Relaxed structures: In4NAs3

A uniaxial stress strained In4NAs3 along [0001]. Positive strain is tensile. Indices refer to the conventional cell of the ordered crystal (P3m1). The atoms and the rest of the lattice relaxed, so that the only stress is the imposed one.

In4NAs3 (P3m1), relaxed in r2SCAN+rVV10:
{"group": "P3m1", "cell": {"a": 4.106, "c": 13.541}, "sites": [["As", "1b", "1/3", "2/3", 0.1856], ["As", "1c", "2/3", "1/3", 0.4531], ["As", "1c", "2/3", "1/3", 0.9186], ["In", "1b", "1/3", "2/3", 0.5288], ["In", "1b", "1/3", "2/3", 0.9917], ["In", "1c", "2/3", "1/3", 0.26], ["In", "1c", "2/3", "1/3", 0.7237], ["N", "1b", "1/3", "2/3", 0.6883]]}

In4NAs3 (P3m1), +1% uniaxial strain along [0001], relaxed in r2SCAN:
{"group": "P3m1", "cell": {"a": 4.116, "c": 13.718}, "sites": [["As", "1b", "1/3", "2/3", 0.1855], ["As", "1c", "2/3", "1/3", 0.4528], ["As", "1c", "2/3", "1/3", 0.9186], ["In", "1b", "1/3", "2/3", 0.529], ["In", "1b", "1/3", "2/3", 0.9923], ["In", "1c", "2/3", "1/3", 0.2605], ["In", "1c", "2/3", "1/3", 0.7242], ["N", "1b", "1/3", "2/3", 0.6871]]}

In4NAs3 (P3m1), +1% uniaxial strain along [0001], relaxed in PBEsol:
{"group": "P3m1", "cell": {"a": 4.095, "c": 13.69}, "sites": [["As", "1b", "1/3", "2/3", 0.1852], ["As", "1c", "2/3", "1/3", 0.4526], ["As", "1c", "2/3", "1/3", 0.9181], ["In", "1b", "1/3", "2/3", 0.5297], ["In", "1b", "1/3", "2/3", 0.9924], ["In", "1c", "2/3", "1/3", 0.2609], ["In", "1c", "2/3", "1/3", 0.7235], ["N", "1b", "1/3", "2/3", 0.6877]]}

In4NAs3 (P3m1), +1% uniaxial strain along [0001], relaxed in r2SCAN+rVV10:
{"group": "P3m1", "cell": {"a": 4.095, "c": 13.677}, "sites": [["As", "1b", "1/3", "2/3", 0.1852], ["As", "1c", "2/3", "1/3", 0.4526], ["As", "1c", "2/3", "1/3", 0.9182], ["In", "1b", "1/3", "2/3", 0.5292], ["In", "1b", "1/3", "2/3", 0.9924], ["In", "1c", "2/3", "1/3", 0.2607], ["In", "1c", "2/3", "1/3", 0.7241], ["N", "1b", "1/3", "2/3", 0.6876]]}

In4NAs3 (P3m1), +1% uniaxial strain along [0001], relaxed in HSE06:
{"group": "P3m1", "cell": {"a": 4.116, "c": 13.683}, "sites": [["As", "1b", "1/3", "2/3", 0.1857], ["As", "1c", "2/3", "1/3", 0.4531], ["As", "1c", "2/3", "1/3", 0.9187], ["In", "1b", "1/3", "2/3", 0.5288], ["In", "1b", "1/3", "2/3", 0.9922], ["In", "1c", "2/3", "1/3", 0.2603], ["In", "1c", "2/3", "1/3", 0.7244], ["N", "1b", "1/3", "2/3", 0.6869]]}

In4NAs3 (P3m1), +2% uniaxial strain along [0001], relaxed in r2SCAN:
{"group": "P3m1", "cell": {"a": 4.105, "c": 13.854}, "sites": [["As", "1b", "1/3", "2/3", 0.1852], ["As", "1c", "2/3", "1/3", 0.4523], ["As", "1c", "2/3", "1/3", 0.9182], ["In", "1b", "1/3", "2/3", 0.5293], ["In", "1b", "1/3", "2/3", 0.9929], ["In", "1c", "2/3", "1/3", 0.261], ["In", "1c", "2/3", "1/3", 0.7246], ["N", "1b", "1/3", "2/3", 0.6865]]}

In4NAs3 (P3m1), +2% uniaxial strain along [0001], relaxed in PBEsol:
{"group": "P3m1", "cell": {"a": 4.083, "c": 13.826}, "sites": [["As", "1b", "1/3", "2/3", 0.1848], ["As", "1c", "2/3", "1/3", 0.4521], ["As", "1c", "2/3", "1/3", 0.9176], ["In", "1b", "1/3", "2/3", 0.5302], ["In", "1b", "1/3", "2/3", 0.993], ["In", "1c", "2/3", "1/3", 0.2615], ["In", "1c", "2/3", "1/3", 0.7237], ["N", "1b", "1/3", "2/3", 0.687]]}

In4NAs3 (P3m1), +2% uniaxial strain along [0001], relaxed in r2SCAN+rVV10:
{"group": "P3m1", "cell": {"a": 4.084, "c": 13.812}, "sites": [["As", "1b", "1/3", "2/3", 0.1849], ["As", "1c", "2/3", "1/3", 0.4521], ["As", "1c", "2/3", "1/3", 0.9178], ["In", "1b", "1/3", "2/3", 0.5296], ["In", "1b", "1/3", "2/3", 0.993], ["In", "1c", "2/3", "1/3", 0.2612], ["In", "1c", "2/3", "1/3", 0.7245], ["N", "1b", "1/3", "2/3", 0.6869]]}

In4NAs3 (P3m1), +2% uniaxial strain along [0001], relaxed in HSE06:
{"group": "P3m1", "cell": {"a": 4.105, "c": 13.819}, "sites": [["As", "1b", "1/3", "2/3", 0.1853], ["As", "1c", "2/3", "1/3", 0.4526], ["As", "1c", "2/3", "1/3", 0.9183], ["In", "1b", "1/3", "2/3", 0.5292], ["In", "1b", "1/3", "2/3", 0.9928], ["In", "1c", "2/3", "1/3", 0.2609], ["In", "1c", "2/3", "1/3", 0.7246], ["N", "1b", "1/3", "2/3", 0.6863]]}

In4NAs3 (P3m1), +3% uniaxial strain along [0001], relaxed in r2SCAN:
{"group": "P3m1", "cell": {"a": 4.095, "c": 13.989}, "sites": [["As", "1b", "1/3", "2/3", 0.1849], ["As", "1c", "2/3", "1/3", 0.4519], ["As", "1c", "2/3", "1/3", 0.9179], ["In", "1b", "1/3", "2/3", 0.5297], ["In", "1b", "1/3", "2/3", 0.9934], ["In", "1c", "2/3", "1/3", 0.2616], ["In", "1c", "2/3", "1/3", 0.7248], ["N", "1b", "1/3", "2/3", 0.6858]]}

In4NAs3 (P3m1), +3% uniaxial strain along [0001], relaxed in PBEsol:
{"group": "P3m1", "cell": {"a": 4.072, "c": 13.961}, "sites": [["As", "1b", "1/3", "2/3", 0.1845], ["As", "1c", "2/3", "1/3", 0.4517], ["As", "1c", "2/3", "1/3", 0.9173], ["In", "1b", "1/3", "2/3", 0.5306], ["In", "1b", "1/3", "2/3", 0.9936], ["In", "1c", "2/3", "1/3", 0.2621], ["In", "1c", "2/3", "1/3", 0.7239], ["N", "1b", "1/3", "2/3", 0.6864]]}

In4NAs3 (P3m1), +3% uniaxial strain along [0001], relaxed in r2SCAN+rVV10:
{"group": "P3m1", "cell": {"a": 4.073, "c": 13.948}, "sites": [["As", "1b", "1/3", "2/3", 0.1846], ["As", "1c", "2/3", "1/3", 0.4517], ["As", "1c", "2/3", "1/3", 0.9174], ["In", "1b", "1/3", "2/3", 0.53], ["In", "1b", "1/3", "2/3", 0.9936], ["In", "1c", "2/3", "1/3", 0.2618], ["In", "1c", "2/3", "1/3", 0.7247], ["N", "1b", "1/3", "2/3", 0.6862]]}

In4NAs3 (P3m1), +3% uniaxial strain along [0001], relaxed in HSE06:
{"group": "P3m1", "cell": {"a": 4.095, "c": 13.954}, "sites": [["As", "1b", "1/3", "2/3", 0.185], ["As", "1c", "2/3", "1/3", 0.4522], ["As", "1c", "2/3", "1/3", 0.9179], ["In", "1b", "1/3", "2/3", 0.5297], ["In", "1b", "1/3", "2/3", 0.9933], ["In", "1c", "2/3", "1/3", 0.2614], ["In", "1c", "2/3", "1/3", 0.7248], ["N", "1b", "1/3", "2/3", 0.6857]]}

In4NAs3 (P3m1), +3% uniaxial strain along [0001], other dimensions held, relaxed in r2SCAN:
{"group": "P3m1", "cell": {"a": 4.127, "c": 13.989}, "sites": [["As", "1b", "1/3", "2/3", 0.1854], ["As", "1c", "2/3", "1/3", 0.4524], ["As", "1c", "2/3", "1/3", 0.9185], ["In", "1b", "1/3", "2/3", 0.5293], ["In", "1b", "1/3", "2/3", 0.993], ["In", "1c", "2/3", "1/3", 0.2611], ["In", "1c", "2/3", "1/3", 0.7247], ["N", "1b", "1/3", "2/3", 0.6856]]}

In4NAs3 (P3m1), +3% uniaxial strain along [0001], other dimensions held, relaxed in PBEsol:
{"group": "P3m1", "cell": {"a": 4.107, "c": 13.961}, "sites": [["As", "1b", "1/3", "2/3", 0.1851], ["As", "1c", "2/3", "1/3", 0.4521], ["As", "1c", "2/3", "1/3", 0.918], ["In", "1b", "1/3", "2/3", 0.5302], ["In", "1b", "1/3", "2/3", 0.9931], ["In", "1c", "2/3", "1/3", 0.2616], ["In", "1c", "2/3", "1/3", 0.7238], ["N", "1b", "1/3", "2/3", 0.6862]]}

In4NAs3 (P3m1), +3% uniaxial strain along [0001], other dimensions held, relaxed in r2SCAN+rVV10:
{"group": "P3m1", "cell": {"a": 4.106, "c": 13.948}, "sites": [["As", "1b", "1/3", "2/3", 0.1851], ["As", "1c", "2/3", "1/3", 0.4522], ["As", "1c", "2/3", "1/3", 0.918], ["In", "1b", "1/3", "2/3", 0.5296], ["In", "1b", "1/3", "2/3", 0.9931], ["In", "1c", "2/3", "1/3", 0.2614], ["In", "1c", "2/3", "1/3", 0.7246], ["N", "1b", "1/3", "2/3", 0.6861]]}

In4NAs3 (P3m1), +3% uniaxial strain along [0001], other dimensions held, relaxed in HSE06:
{"group": "P3m1", "cell": {"a": 4.127, "c": 13.954}, "sites": [["As", "1b", "1/3", "2/3", 0.1855], ["As", "1c", "2/3", "1/3", 0.4527], ["As", "1c", "2/3", "1/3", 0.9185], ["In", "1b", "1/3", "2/3", 0.5293], ["In", "1b", "1/3", "2/3", 0.9929], ["In", "1c", "2/3", "1/3", 0.261], ["In", "1c", "2/3", "1/3", 0.7247], ["N", "1b", "1/3", "2/3", 0.6855]]}
